Relaxed structures: Fe7Ni2

Biaxial strain was applied to Fe7Ni2 in the (0001) plane. Positive strain is tensile. Indices refer to the conventional cell of the ordered crystal (P-3m1). On the cubic axes of the simpler crystal in which Fe and Ni aren't told apart, (0001) is of the type {111}. The atoms and the rest of the lattice relaxed, so that the only stress is the imposed one.

Fe7Ni2 (P-3m1), spin-polarized, relaxed in rVV10 (our DFT code):
{"group": "P-3m1", "cell": {"a": 4.059, "c": 7.418}, "sites": [["Fe", "1a", 0, 0, 0], ["Fe", "2c", 0, 0, 0.3348], ["Fe", "2d", "1/3", "2/3", 0.1104], ["Fe", "2d", "1/3", "2/3", 0.4426], ["Ni", "2d", "1/3", "2/3", 0.7775]]}

Fe7Ni2 (P-3m1), +1.2% biaxial strain in the (0001) plane, spin-polarized, relaxed in PBEsol (VASP):
{"group": "P-3m1", "cell": {"a": 4.029, "c": 7.225}, "sites": [["Fe", "1a", 0, 0, 0], ["Fe", "2c", 0, 0, 0.3346], ["Fe", "2d", "1/3", "2/3", 0.1105], ["Fe", "2d", "1/3", "2/3", 0.4429], ["Ni", "2d", "1/3", "2/3", 0.7774]]}

Fe7Ni2 (P-3m1), +1.2% biaxial strain in the (0001) plane, spin-polarized, relaxed in rVV10 (our DFT code):
{"group": "P-3m1", "cell": {"a": 4.108, "c": 7.371}, "sites": [["Fe", "1a", 0, 0, 0], ["Fe", "2c", 0, 0, 0.3347], ["Fe", "2d", "1/3", "2/3", 0.1106], ["Fe", "2d", "1/3", "2/3", 0.443], ["Ni", "2d", "1/3", "2/3", 0.7779]]}

Fe7Ni2 (P-3m1), +1.2% biaxial strain in the (0001) plane, spin-polarized, relaxed in r2SCAN (our DFT code):
{"group": "P-3m1", "cell": {"a": 4.083, "c": 7.354}, "sites": [["Fe", "1a", 0, 0, 0], ["Fe", "2c", 0, 0, 0.3336], ["Fe", "2d", "1/3", "2/3", 0.1107], ["Fe", "2d", "1/3", "2/3", 0.4449], ["Ni", "2d", "1/3", "2/3", 0.7796]]}

Fe7Ni2 (P-3m1), +2.4% biaxial strain in the (0001) plane, spin-polarized, relaxed in PBEsol (VASP):
{"group": "P-3m1", "cell": {"a": 4.076, "c": 7.182}, "sites": [["Fe", "1a", 0, 0, 0], ["Fe", "2c", 0, 0, 0.3346], ["Fe", "2d", "1/3", "2/3", 0.1108], ["Fe", "2d", "1/3", "2/3", 0.4433], ["Ni", "2d", "1/3", "2/3", 0.7779]]}

Fe7Ni2 (P-3m1), +2.4% biaxial strain in the (0001) plane, spin-polarized, relaxed in rVV10 (our DFT code):
{"group": "P-3m1", "cell": {"a": 4.157, "c": 7.33}, "sites": [["Fe", "1a", 0, 0, 0], ["Fe", "2c", 0, 0, 0.3346], ["Fe", "2d", "1/3", "2/3", 0.1108], ["Fe", "2d", "1/3", "2/3", 0.4435], ["Ni", "2d", "1/3", "2/3", 0.7782]]}

Fe7Ni2 (P-3m1), +2.4% biaxial strain in the (0001) plane, spin-polarized, relaxed in r2SCAN (our DFT code):
{"group": "P-3m1", "cell": {"a": 4.131, "c": 7.315}, "sites": [["Fe", "1a", 0, 0, 0], ["Fe", "2c", 0, 0, 0.3336], ["Fe", "2d", "1/3", "2/3", 0.1108], ["Fe", "2d", "1/3", "2/3", 0.4454], ["Ni", "2d", "1/3", "2/3", 0.7796]]}

Fe7Ni2 (P-3m1), +3.6% biaxial strain in the (0001) plane, spin-polarized, relaxed in PBEsol (VASP):
{"group": "P-3m1", "cell": {"a": 4.124, "c": 7.145}, "sites": [["Fe", "1a", 0, 0, 0], ["Fe", "2c", 0, 0, 0.3345], ["Fe", "2d", "1/3", "2/3", 0.1111], ["Fe", "2d", "1/3", "2/3", 0.4437], ["Ni", "2d", "1/3", "2/3", 0.7782]]}

Fe7Ni2 (P-3m1), +3.6% biaxial strain in the (0001) plane, spin-polarized, relaxed in rVV10 (our DFT code):
{"group": "P-3m1", "cell": {"a": 4.205, "c": 7.295}, "sites": [["Fe", "1a", 0, 0, 0], ["Fe", "2c", 0, 0, 0.3345], ["Fe", "2d", "1/3", "2/3", 0.111], ["Fe", "2d", "1/3", "2/3", 0.444], ["Ni", "2d", "1/3", "2/3", 0.7785]]}

Fe7Ni2 (P-3m1), +3.6% biaxial strain in the (0001) plane, spin-polarized, relaxed in r2SCAN (our DFT code):
{"group": "P-3m1", "cell": {"a": 4.18, "c": 7.281}, "sites": [["Fe", "1a", 0, 0, 0], ["Fe", "2c", 0, 0, 0.3335], ["Fe", "2d", "1/3", "2/3", 0.1109], ["Fe", "2d", "1/3", "2/3", 0.446], ["Ni", "2d", "1/3", "2/3", 0.7797]]}

Fe7Ni2 (P-3m1), +3.6% biaxial strain in the (0001) plane, other dimensions held, spin-polarized, relaxed in PBEsol (VASP):
{"group": "P-3m1", "cell": {"a": 4.124, "c": 7.274}, "sites": [["Fe", "1a", 0, 0, 0], ["Fe", "2c", 0, 0, 0.3345], ["Fe", "2d", "1/3", "2/3", 0.1107], ["Fe", "2d", "1/3", "2/3", 0.4436], ["Ni", "2d", "1/3", "2/3", 0.778]]}

Fe7Ni2 (P-3m1), +3.6% biaxial strain in the (0001) plane, other dimensions held, spin-polarized, relaxed in rVV10 (our DFT code):
{"group": "P-3m1", "cell": {"a": 4.205, "c": 7.418}, "sites": [["Fe", "1a", 0, 0, 0], ["Fe", "2c", 0, 0, 0.3346], ["Fe", "2d", "1/3", "2/3", 0.1107], ["Fe", "2d", "1/3", "2/3", 0.4438], ["Ni", "2d", "1/3", "2/3", 0.7783]]}

Fe7Ni2 (P-3m1), +3.6% biaxial strain in the (0001) plane, other dimensions held, spin-polarized, relaxed in r2SCAN (our DFT code):
{"group": "P-3m1", "cell": {"a": 4.18, "c": 7.404}, "sites": [["Fe", "1a", 0, 0, 0], ["Fe", "2c", 0, 0, 0.3335], ["Fe", "2d", "1/3", "2/3", 0.1106], ["Fe", "2d", "1/3", "2/3", 0.4458], ["Ni", "2d", "1/3", "2/3", 0.7798]]}
